Relaxed structures: CdTiO2Se

In CdTiO2Se, every Ti atom was replaced by V, Zr, Sn or Hf. Each began in the structure of CdTiO2Se, and the atoms and the lattice relaxed within its symmetry.

CdTiO2Se (P4/mmm), unstable to distortion according to a learned potential, relaxed in PBEsol (Quantum ESPRESSO):
{"group": "P4/mmm", "cell": {"a": 3.799, "c": 5.33}, "sites": [["Cd", "1a", 0, 0, 0], ["O", "2e", 0, 0.5, 0.5], ["Se", "1c", 0.5, 0.5, 0], ["Ti", "1d", 0.5, 0.5, 0.5]]}

CdZrO2Se (P4/mmm), held on the lattice of CdTiO2Se, relaxed in PBEsol (Quantum ESPRESSO):
{"group": "P4/mmm", "cell": {"a": 3.799, "c": 5.33}, "sites": [["Cd", "1a", 0, 0, 0], ["O", "2e", 0, 0.5, 0.5], ["Se", "1c", 0.5, 0.5, 0], ["Zr", "1d", 0.5, 0.5, 0.5]]}
